Relaxed structures: Co5Al

Films of Co5Al with (10-10) faces were cut to different thicknesses. Each has the bulk's composition, and bare surfaces. Indices refer to the conventional cell of the ordered crystal (P-62m). On the hexagonal axes of the simpler crystal in which Al and Co aren't told apart, (10-10) is of the type {11-20}. The in-plane lattice was held at the bulk's, and all atoms relaxed.

The (10-10) surface of Co5Al (P-62m), 3.7 Å film, spin-polarized, relaxed in PBEsol:
6
Lattice="4.2988 0 0 0 4.0279 0 0 0 15.5288" pbc="T T F"
Co 0.103 0 6.594
Co 1.314 2.014 6.63
Al 2.226 0 7.764
Co 3.538 2.014 7.764
Co 0.103 0 8.934
Co 1.314 2.014 8.899

The (10-10) surface of Co5Al (P-62m), 3.7 Å film, spin-polarized, relaxed in r2SCAN:
6
Lattice="4.3259 0 0 0 4.1088 0 0 0 15.5288" pbc="T T F"
Co 0.119 0 6.609
Co 1.313 2.054 6.625
Al 2.247 0 7.764
Co 3.54 2.054 7.764
Co 0.119 0 8.92
Co 1.313 2.054 8.904

The (10-10) surface of Co5Al (P-62m), 7.4 Å film, spin-polarized, relaxed in PBEsol:
12
Lattice="4.2988 0 0 0 4.0279 0 0 0 19.2516" pbc="T T F"
Co 0.089 0 6.637
Co 1.339 2.014 6.641
Al 2.194 0 7.716
Co 3.579 2.014 7.724
Co 0.005 0 9.028
Co 1.392 2.014 9.022
Co 2.154 0 10.223
Co 3.541 2.014 10.23
Al 0.045 0 11.535
Co 1.43 2.014 11.528
Co 2.238 0 12.614
Co 3.488 2.014 12.61

The (10-10) surface of Co5Al (P-62m), 7.4 Å film, spin-polarized, relaxed in r2SCAN:
12
Lattice="4.3259 0 0 0 4.1088 0 0 0 19.2516" pbc="T T F"
Co 0.049 0 6.639
Co 1.388 2.054 6.615
Al 2.181 0 7.718
Co 3.624 2.054 7.658
Co 4.319 0 9.023
Co 1.416 2.054 9.013
Co 2.156 0 10.229
Co 3.579 2.054 10.238
Al 0.018 0 11.534
Co 1.461 2.054 11.594
Co 2.212 0 12.612
Co 3.551 2.054 12.637

The (10-10) surface of Co5Al (P-62m), 11.2 Å film, spin-polarized, relaxed in PBEsol:
18
Lattice="4.2988 0 0 0 4.0279 0 0 0 22.9743" pbc="T T F"
Co 0.094 0 6.631
Co 1.33 2.014 6.638
Al 2.199 0 7.711
Co 3.576 2.014 7.737
Co 0.008 0 9.014
Co 1.41 2.014 9.022
Co 2.143 0 10.233
Co 3.56 2.014 10.225
Al 4.29 0 11.487
Co 1.457 2.014 11.487
Co 2.143 0 12.742
Co 3.56 2.014 12.749
Co 0.008 0 13.96
Co 1.41 2.014 13.952
Co 3.576 2.014 15.237
Al 2.199 0 15.264
Co 0.094 0 16.343
Co 1.33 2.014 16.337

The (10-10) surface of Co5Al (P-62m), 11.2 Å film, spin-polarized, relaxed in r2SCAN:
18
Lattice="4.3259 0 0 0 4.1088 0 0 0 22.9743" pbc="T T F"
Co 0.044 0 6.633
Co 1.364 2.054 6.612
Al 2.179 0 7.696
Co 3.615 2.054 7.688
Co 4.323 0 9.001
Co 1.442 2.054 9.007
Co 2.157 0 10.221
Co 3.609 2.054 10.242
Al 4.321 0 11.487
Co 1.472 2.054 11.487
Co 3.609 2.054 12.732
Co 2.157 0 12.753
Co 4.323 0 13.973
Co 1.442 2.054 13.968
Al 2.179 0 15.278
Co 3.615 2.054 15.287
Co 0.044 0 16.341
Co 1.364 2.054 16.362

The (10-10) surface of Co5Al (P-62m), 14.9 Å film, spin-polarized, relaxed in PBEsol:
24
Lattice="4.2988 0 0 0 4.0279 0 0 0 26.6971" pbc="T T F"
Co 0.098 0 6.639
Co 1.325 2.014 6.645
Al 2.201 0 7.717
Co 3.574 2.014 7.752
Co 0.009 0 9.019
Co 1.409 2.014 9.028
Co 2.147 0 10.234
Co 3.557 2.014 10.232
Al 4.295 0 11.49
Co 1.46 2.014 11.494
Co 2.147 0 12.726
Co 3.571 2.014 12.755
Co 1.422 2.014 13.942
Co 4.296 0 13.971
Al 2.146 0 15.207
Co 3.609 2.014 15.203
Co 4.297 0 16.463
Co 1.408 2.014 16.465
Co 2.159 0 17.678
Co 3.558 2.014 17.669
Co 1.425 2.014 18.945
Al 0.052 0 18.98
Co 2.247 0 20.058
Co 3.474 2.014 20.052

The (10-10) surface of Co5Al (P-62m), 14.9 Å film, spin-polarized, relaxed in r2SCAN:
24
Lattice="4.3259 0 0 0 4.1088 0 0 0 26.6971" pbc="T T F"
Co 0.043 0 6.616
Co 1.363 2.054 6.599
Al 2.177 0 7.679
Co 3.612 2.054 7.669
Co 4.319 0 8.986
Co 1.438 2.054 9.001
Co 2.159 0 10.207
Co 3.603 2.054 10.222
Al 0.002 0 11.478
Co 1.46 2.054 11.495
Co 2.17 0 12.725
Co 3.611 2.054 12.714
Co 0.007 0 13.972
Co 1.448 2.054 13.983
Al 2.165 0 15.219
Co 3.623 2.054 15.202
Co 4.321 0 16.491
Co 1.44 2.054 16.475
Co 2.156 0 17.712
Co 3.601 2.054 17.696
Al 0.014 0 19.018
Co 1.449 2.054 19.028
Co 2.206 0 20.082
Co 3.526 2.054 20.098
